Relaxed structures: Ca2NiCuSn4

Films of Ca2NiCuSn4 with (010) faces were cut to different thicknesses. Each has the bulk's composition, and bare surfaces. Indices refer to the conventional cell of the ordered crystal (Amm2). The in-plane lattice was held at the bulk's, and all atoms relaxed.

Ca2NiCuSn4 (Amm2), relaxed in r2SCAN+rVV10:
{"group": "Amm2", "cell": {"a": 4.413, "b": 4.39, "c": 19.047}, "sites": [["Ca", "2a", 0, 0, 0.0003], ["Ca", "2b", 0.5, 0, 0.222], ["Cu", "2b", 0.5, 0, 0.44], ["Ni", "2a", 0, 0, 0.7903], ["Sn", "2a", 0, 0, 0.3614], ["Sn", "2a", 0, 0, 0.6608], ["Sn", "2b", 0.5, 0, 0.5712], ["Sn", "2b", 0.5, 0, 0.8591]]}

The (010) surface of Ca2NiCuSn4 (Amm2), 4.4 Å film, relaxed in r2SCAN:
16
Lattice="19.1081 0 0 0 4.431 0 0 0 15.1816" pbc="T T F"
Sn 16.719 0 6.038
Ca 14.141 2.215 6.226
Ca 9.015 0 6.471
Sn 6.579 2.215 6.566
Cu 18.095 2.215 6.688
Sn 3.08 0 6.845
Ni 5.52 0 7.252
Sn 11.024 2.215 7.544
Sn 1.47 2.215 7.638
Ni 15.074 0 7.93
Sn 12.634 0 8.337
Cu 8.541 2.215 8.494
Sn 16.133 2.215 8.616
Ca 18.569 0 8.711
Ca 4.587 2.215 8.955
Sn 7.165 0 9.143

The (010) surface of Ca2NiCuSn4 (Amm2), 4.4 Å film, relaxed in PBEsol:
16
Lattice="19.022 0 0 0 4.4111 0 0 0 15.1816" pbc="T T F"
Sn 16.653 0 6.026
Ca 14.075 2.206 6.254
Ca 8.968 0 6.495
Sn 6.561 2.206 6.57
Cu 18.002 2.206 6.682
Sn 3.074 0 6.845
Ni 5.503 0 7.27
Sn 1.446 2.206 7.607
Sn 10.957 2.206 7.574
Ni 15.014 0 7.911
Sn 12.585 0 8.337
Cu 8.491 2.206 8.5
Sn 16.072 2.206 8.611
Ca 18.479 0 8.687
Ca 4.564 2.206 8.928
Sn 7.142 0 9.156

The (010) surface of Ca2NiCuSn4 (Amm2), 4.4 Å film, relaxed in r2SCAN+rVV10:
16
Lattice="19.0466 0 0 0 4.4138 0 0 0 15.1816" pbc="T T F"
Sn 16.668 0 6.049
Ca 14.1 2.207 6.224
Ca 8.984 0 6.453
Sn 6.554 2.207 6.551
Cu 18.034 2.207 6.697
Sn 3.071 0 6.838
Ni 5.506 0 7.237
Sn 10.986 2.207 7.545
Sn 1.463 2.207 7.636
Ni 15.029 0 7.944
Sn 12.594 0 8.343
Cu 8.51 2.207 8.484
Sn 16.077 2.207 8.63
Ca 18.507 0 8.729
Ca 4.577 2.207 8.957
Sn 7.145 0 9.133

The (010) surface of Ca2NiCuSn4 (Amm2), 6.5 Å film, relaxed in r2SCAN:
24
Lattice="19.1081 0 0 0 4.431 0 0 0 17.3633" pbc="T T F"
Sn 3.174 0 6.017
Sn 6.653 2.215 6.171
Sn 16.628 0 6.388
Ni 5.56 0 6.535
Sn 1.482 2.215 6.467
Cu 18.048 2.215 6.619
Ca 9.122 0 6.693
Ca 14.118 2.215 6.76
Ca 0.203 0 8.682
Sn 6.752 0 8.682
Sn 12.576 0 8.682
Ni 15.095 0 8.682
Ca 4.173 2.215 8.682
Cu 8.197 2.215 8.682
Sn 10.758 2.215 8.682
Sn 16.538 2.215 8.682
Ca 14.118 2.215 10.603
Ca 9.122 0 10.671
Cu 18.048 2.215 10.744
Ni 5.56 0 10.828
Sn 1.482 2.215 10.896
Sn 16.628 0 10.975
Sn 6.653 2.215 11.192
Sn 3.174 0 11.346

The (010) surface of Ca2NiCuSn4 (Amm2), 6.5 Å film, relaxed in PBEsol:
24
Lattice="19.022 0 0 0 4.4111 0 0 0 17.3633" pbc="T T F"
Sn 3.165 0 6.098
Sn 6.66 2.206 6.191
Sn 16.528 0 6.383
Ni 5.558 0 6.535
Sn 1.475 2.206 6.645
Cu 17.952 2.206 6.632
Ca 9.107 0 6.713
Ca 14.031 2.206 6.765
Ca 0.091 0 8.682
Sn 6.735 0 8.682
Sn 12.524 0 8.682
Ni 15.033 0 8.682
Ca 4.219 2.206 8.682
Cu 8.155 2.206 8.682
Sn 10.706 2.206 8.682
Sn 16.436 2.206 8.682
Ca 14.031 2.206 10.598
Ca 9.107 0 10.65
Sn 1.475 2.206 10.718
Cu 17.952 2.206 10.731
Ni 5.558 0 10.828
Sn 16.528 0 10.98
Sn 6.66 2.206 11.172
Sn 3.165 0 11.265

The (010) surface of Ca2NiCuSn4 (Amm2), 6.5 Å film, relaxed in r2SCAN+rVV10:
24
Lattice="19.0466 0 0 0 4.4138 0 0 0 17.3633" pbc="T T F"
Sn 3.162 0 6.045
Sn 6.65 2.207 6.189
Sn 16.557 0 6.39
Ni 5.546 0 6.549
Sn 1.474 2.207 6.522
Cu 17.98 2.207 6.63
Ca 9.126 0 6.685
Ca 14.048 2.207 6.74
Ca 0.164 0 8.682
Sn 6.751 0 8.682
Sn 12.539 0 8.682
Ni 15.044 0 8.682
Ca 4.176 2.207 8.682
Cu 8.183 2.207 8.682
Sn 10.731 2.207 8.682
Sn 16.462 2.207 8.682
Ca 14.048 2.207 10.623
Ca 9.126 0 10.678
Cu 17.98 2.207 10.734
Ni 5.546 0 10.815
Sn 1.474 2.207 10.841
Sn 16.557 0 10.973
Sn 6.65 2.207 11.175
Sn 3.162 0 11.318

The (010) surface of Ca2NiCuSn4 (Amm2), 8.7 Å film, relaxed in r2SCAN:
32
Lattice="19.1081 0 0 0 4.431 0 0 0 19.5449" pbc="T T F"
Sn 6.7 2.215 6.191
Sn 3.114 0 6.256
Sn 16.572 0 6.433
Sn 1.384 2.215 6.399
Ca 9.113 0 6.502
Ni 5.563 0 6.567
Cu 18.001 2.215 6.693
Ca 14.067 2.215 6.809
Sn 10.925 2.215 8.036
Ca 4.252 2.215 8.551
Cu 8.41 2.215 8.598
Sn 6.868 0 8.669
Ni 15.069 0 8.66
Sn 16.487 2.215 8.743
Ca 0.144 0 8.79
Sn 12.568 0 8.826
Sn 3.014 0 10.719
Ca 9.698 0 10.755
Sn 6.933 2.215 10.802
Ni 5.515 0 10.885
Sn 16.422 0 10.876
Cu 17.964 2.215 10.947
Ca 13.806 2.215 10.994
Sn 1.371 2.215 11.509
Ca 4.513 2.215 12.736
Cu 8.447 2.215 12.852
Ni 15.117 0 12.978
Ca 18.667 0 13.043
Sn 7.018 0 13.112
Sn 10.939 2.215 13.146
Sn 12.668 0 13.289
Sn 16.254 2.215 13.354

The (010) surface of Ca2NiCuSn4 (Amm2), 8.7 Å film, relaxed in PBEsol:
32
Lattice="19.022 0 0 0 4.4111 0 0 0 19.5449" pbc="T T F"
Sn 6.702 2.206 6.225
Sn 3.09 0 6.373
Sn 16.478 0 6.443
Sn 1.355 2.206 6.463
Ni 5.544 0 6.586
Ca 9.102 0 6.557
Cu 17.894 2.206 6.688
Ca 13.969 2.206 6.885
Sn 10.885 2.206 8.086
Ca 4.285 2.206 8.552
Cu 8.375 2.206 8.599
Sn 6.845 0 8.678
Ni 15.004 0 8.657
Sn 16.414 2.206 8.749
Ca 0.112 0 8.808
Sn 12.513 0 8.94
Sn 3.002 0 10.605
Ca 9.623 0 10.737
Sn 6.903 2.206 10.796
Ni 5.493 0 10.888
Sn 16.356 0 10.867
Cu 17.886 2.206 10.946
Ca 13.796 2.206 10.993
Sn 1.374 2.206 11.459
Ca 4.458 2.206 12.66
Cu 8.383 2.206 12.857
Ni 15.055 0 12.959
Ca 18.613 0 12.988
Sn 6.967 0 13.102
Sn 10.866 2.206 13.082
Sn 12.601 0 13.172
Sn 16.213 2.206 13.32

The (010) surface of Ca2NiCuSn4 (Amm2), 8.7 Å film, relaxed in r2SCAN+rVV10:
32
Lattice="19.0466 0 0 0 4.4138 0 0 0 19.5449" pbc="T T F"
Sn 6.686 2.207 6.203
Sn 3.102 0 6.291
Sn 16.512 0 6.443
Sn 1.376 2.207 6.427
Ca 9.099 0 6.507
Ni 5.548 0 6.577
Cu 17.937 2.207 6.702
Ca 14.01 2.207 6.816
Sn 10.89 2.207 8.054
Ca 4.249 2.207 8.559
Cu 8.383 2.207 8.602
Sn 6.853 0 8.672
Ni 15.019 0 8.667
Sn 16.429 2.207 8.748
Ca 0.139 0 8.797
Sn 12.527 0 8.854
Sn 3.003 0 10.691
Ca 9.662 0 10.748
Sn 6.906 2.207 10.797
Ni 5.496 0 10.878
Sn 16.376 0 10.873
Cu 17.906 2.207 10.943
Ca 13.772 2.207 10.985
Sn 1.367 2.207 11.491
Ca 4.487 2.207 12.729
Cu 8.414 2.207 12.842
Ni 15.071 0 12.967
Ca 18.622 0 13.038
Sn 6.989 0 13.102
Sn 10.899 2.207 13.118
Sn 12.625 0 13.254
Sn 16.21 2.207 13.341

The (010) surface of Ca2NiCuSn4 (Amm2), 10.9 Å film, relaxed in r2SCAN+rVV10:
40
Lattice="19.0466 0 0 0 4.4138 0 0 0 21.7265" pbc="T T F"
Sn 3.146 0 6.193
Sn 1.414 2.207 6.265
Sn 6.657 2.207 6.257
Sn 16.458 0 6.379
Ni 5.566 0 6.649
Ca 9.102 0 6.578
Cu 17.95 2.207 6.599
Ca 13.949 2.207 6.82
Sn 10.891 2.207 8.089
Ca 0.107 0 8.593
Ni 15.014 0 8.635
Ca 4.182 2.207 8.596
Sn 6.877 0 8.741
Cu 8.414 2.207 8.745
Sn 16.444 2.207 8.671
Sn 12.516 0 8.957
Sn 3.042 0 10.863
Ni 5.484 0 10.863
Ca 9.643 0 10.863
Sn 16.386 0 10.863
Sn 1.355 2.207 10.863
Sn 6.819 2.207 10.863
Ca 13.882 2.207 10.863
Cu 17.905 2.207 10.863
Sn 12.516 0 12.769
Sn 6.877 0 12.986
Cu 8.414 2.207 12.981
Ca 0.107 0 13.134
Ni 15.014 0 13.091
Ca 4.182 2.207 13.13
Sn 16.444 2.207 13.056
Sn 10.891 2.207 13.638
Ca 13.949 2.207 14.907
Ni 5.566 0 15.078
Ca 9.102 0 15.149
Cu 17.95 2.207 15.128
Sn 16.458 0 15.348
Sn 3.146 0 15.533
Sn 1.414 2.207 15.461
Sn 6.657 2.207 15.47
